Relaxed structures: SbGaO3

In SbGaO3, every Ga atom was replaced by Al, Sc or In. Each began in the structure of SbGaO3, and the atoms and the lattice relaxed within its symmetry.

SbGaO3 (Cm), relaxed in OFR2 (VASP):
{"group": "Cm", "cell": {"a": 5.306, "b": 5.248, "c": 4.652, "beta": 94.02}, "sites": [["Ga", "2a", 0.4263, 0, 0.5238], ["O", "2a", 0.3885, 0, 0.1289], ["O", "4b", 0.1637, 0.2405, 0.6597], ["Sb", "2a", 0.0177, 0, 0.9567]]}

SbGaO3 (Cm), relaxed in LDA (SIESTA):
{"group": "Cm", "cell": {"a": 5.194, "b": 5.158, "c": 4.623, "beta": 92.95}, "sites": [["Ga", "2a", 0.4269, 0, 0.5168], ["O", "2a", 0.3976, 0, 0.1216], ["O", "4b", 0.174, 0.2464, 0.6648], ["Sb", "2a", 0.4875, 0.5, 0.9608]]}

SbAlO3 (Cm), relaxed in r2SCAN (VASP):
{"group": "Cm", "cell": {"a": 5.204, "b": 5.162, "c": 4.434, "beta": 93.17}, "sites": [["Al", "2a", 0.4284, 0, 0.5361], ["O", "2a", 0.3905, 0, 0.135], ["O", "4b", 0.1636, 0.2409, 0.6466], ["Sb", "2a", 0.0138, 0, 0.9646]]}

SbAlO3 (Cm), relaxed in PBEsol (VASP):
{"group": "Cm", "cell": {"a": 5.197, "b": 5.154, "c": 4.377, "beta": 92.89}, "sites": [["Al", "2a", 0.4286, 0, 0.5385], ["O", "2a", 0.3933, 0, 0.1291], ["O", "4b", 0.1661, 0.2422, 0.6464], ["Sb", "2a", 0.0057, 0, 0.9685]]}

SbAlO3 (Cm), relaxed in OFR2 (VASP):
{"group": "Cm", "cell": {"a": 5.199, "b": 5.157, "c": 4.411, "beta": 93.02}, "sites": [["Al", "2a", 0.4281, 0, 0.5366], ["O", "2a", 0.3925, 0, 0.1315], ["O", "4b", 0.1648, 0.2418, 0.6468], ["Sb", "2a", 0.0096, 0, 0.9672]]}

SbAlO3 (Cm), relaxed in HSE06 (VASP):
{"group": "Cm", "cell": {"a": 5.204, "b": 5.154, "c": 4.47, "beta": 93.52}, "sites": [["Al", "2a", 0.4277, 0, 0.5347], ["O", "2a", 0.3895, 0, 0.1376], ["O", "4b", 0.1631, 0.2407, 0.6473], ["Sb", "2a", 0.0163, 0, 0.9619]]}

SbScO3 (started in R3m), relaxed in OFR2 (VASP):
{"group": "Cm", "cell": {"a": 5.986, "b": 5.837, "c": 4.18, "beta": 92.03}, "sites": [["O", "2a", 0.3751, 0, 0.0974], ["O", "4b", 0.1477, 0.2273, 0.6425], ["Sb", "2a", 0.0463, 0, 0.9714], ["Sc", "2a", 0.443, 0, 0.5749]]}

SbInO3 (started in Cm), relaxed in PBEsol (VASP) (doubtful: it relaxed to a cell whose proportions differ from the given one's by over 8%):
{"group": "R3m", "cell": {"a": 5.945, "c": 7.696}, "sites": [["In", "3a", 0, 0, 0.4428], ["O", "9b", 0.0371, 0.5185, 0.8886], ["Sb", "3a", 0, 0, 0.0514]]}

SbInO3 (Cm), relaxed in OFR2 (VASP):
{"group": "Cm", "cell": {"a": 6.166, "b": 5.955, "c": 4.283, "beta": 92.79}, "sites": [["In", "2a", 0.4434, 0, 0.5747], ["O", "2a", 0.3697, 0, 0.0919], ["O", "4b", 0.1476, 0.2219, 0.6478], ["Sb", "2a", 0.0514, 0, 0.9665]]}

SbInO3 (Cm), relaxed in HSE06 (VASP):
{"group": "Cm", "cell": {"a": 6.204, "b": 5.953, "c": 4.301, "beta": 93.26}, "sites": [["In", "2a", 0.4427, 0, 0.5748], ["O", "2a", 0.3687, 0, 0.0938], ["O", "4b", 0.1464, 0.2224, 0.6491], ["Sb", "2a", 0.0556, 0, 0.9621]]}

SbInO3 (started in Cm), relaxed in LDA (SIESTA):
{"group": "R3m", "cell": {"a": 5.901, "c": 7.564}, "sites": [["In", "3a", 0, 0, 0.4265], ["O", "9b", 0.0371, 0.5185, 0.8736], ["Sb", "3a", 0, 0, 0.0238]]}

SbAlO3 (Cm), held on the lattice of SbGaO3, relaxed in r2SCAN (VASP):
{"group": "Cm", "cell": {"a": 5.347, "b": 5.283, "c": 4.646, "beta": 94.06}, "sites": [["Al", "2a", 0.4276, 0, 0.5322], ["O", "2a", 0.3826, 0, 0.1483], ["O", "4b", 0.1606, 0.2394, 0.6478], ["Sb", "2a", 0.0284, 0, 0.9526]]}

SbAlO3 (Cm), held on the lattice of SbGaO3, relaxed in PBEsol (VASP):
{"group": "Cm", "cell": {"a": 5.292, "b": 5.234, "c": 4.675, "beta": 94.16}, "sites": [["Al", "2a", 0.4257, 0, 0.5312], ["O", "2a", 0.3852, 0, 0.147], ["O", "4b", 0.1643, 0.241, 0.649], ["Sb", "2a", 0.0202, 0, 0.9525]]}

SbAlO3 (Cm), held on the lattice of SbGaO3, relaxed in OFR2 (VASP):
{"group": "Cm", "cell": {"a": 5.306, "b": 5.248, "c": 4.653, "beta": 94.02}, "sites": [["Al", "2a", 0.4255, 0, 0.5315], ["O", "2a", 0.3855, 0, 0.1462], ["O", "4b", 0.1627, 0.2405, 0.6484], ["Sb", "2a", 0.0234, 0, 0.9542]]}

SbAlO3 (Cm), held on the lattice of SbGaO3, relaxed in HSE06 (VASP):
{"group": "Cm", "cell": {"a": 5.355, "b": 5.278, "c": 4.691, "beta": 94.72}, "sites": [["Al", "2a", 0.4269, 0, 0.5311], ["O", "2a", 0.381, 0, 0.1517], ["O", "4b", 0.1603, 0.2392, 0.6486], ["Sb", "2a", 0.0313, 0, 0.9488]]}
